Relaxed structures: Nb2AlC

One point defect at a time was put into strained Nb2AlC: Al-on-C antisite; Al vacancy; C interstitial. The perfect cell has 32 atoms. Its lattice was held, and the atoms relaxed.

Nb2AlC (P63/mmc), under -0.75% of biaxial strain in the (0001) plane (on the ordered crystal's own axes), relaxed in PBE (VASP):
{"group": "P6_3/mmc", "cell": {"a": 3.093, "c": 14.014}, "sites": [["Al", "2c", "1/3", "2/3", 0.25], ["C", "2a", 0, 0, 0], ["Nb", "4f", "1/3", "2/3", 0.5891]]}

A neutral Al-on-C antisite in Nb2AlC (P63/mmc), under -0.75% of biaxial strain in the (0001) plane (on the ordered crystal's own axes), 32-atom cell, relaxed in PBE (VASP):
{"group": "P-3m1", "cell": {"a": 6.185, "c": 14.014}, "sites": [["Al", "1a", 0, 0, 0], ["Al", "2d", "1/3", "2/3", 0.2569], ["Al", "6i", 0.1709, 0.3419, 0.7477], ["C", "1b", 0, 0, 0.5], ["C", "3e", 0, 0.5, 0], ["C", "3f", 0, 0.5, 0.5], ["Nb", "2d", "1/3", "2/3", 0.5871], ["Nb", "2d", "1/3", "2/3", 0.913], ["Nb", "6i", 0.1662, 0.3325, 0.4112], ["Nb", "6i", 0.1783, 0.3566, 0.0993]]}

A neutral Al vacancy in Nb2AlC (P63/mmc), under -0.75% of biaxial strain in the (0001) plane (on the ordered crystal's own axes), 32-atom cell, relaxed in PBE (VASP):
{"group": "P-6m2", "cell": {"a": 6.185, "c": 14.014}, "sites": [["Al", "1e", "2/3", "1/3", 0], ["Al", "3j", 0.1658, 0.3317, 0], ["Al", "3k", 0.006, 0.503, 0.5], ["C", "2h", "1/3", "2/3", 0.2553], ["C", "6n", 0.3343, 0.1671, 0.2515], ["Nb", "2g", 0, 0, 0.1621], ["Nb", "2i", "2/3", "1/3", 0.3403], ["Nb", "6n", 0.0004, 0.5002, 0.1626], ["Nb", "6n", 0.1647, 0.3295, 0.3403]]}

A neutral C interstitial in Nb2AlC (P63/mmc), under -0.75% of biaxial strain in the (0001) plane (on the ordered crystal's own axes), 32-atom cell, relaxed in PBE (VASP):
{"group": "P-6m2", "cell": {"a": 6.185, "c": 14.014}, "sites": [["Al", "1a", 0, 0, 0], ["Al", "1d", "1/3", "2/3", 0.5], ["Al", "3j", 0.5171, 0.0342, 0], ["Al", "3k", 0.3353, 0.1676, 0.5], ["C", "1c", "1/3", "2/3", 0], ["C", "2i", "2/3", "1/3", 0.2521], ["C", "6n", 0.1671, 0.3342, 0.2502], ["Nb", "2g", 0, 0, 0.3402], ["Nb", "2h", "1/3", "2/3", 0.1505], ["Nb", "6n", 0.0018, 0.5009, 0.3391], ["Nb", "6n", 0.3333, 0.1666, 0.1642]]}
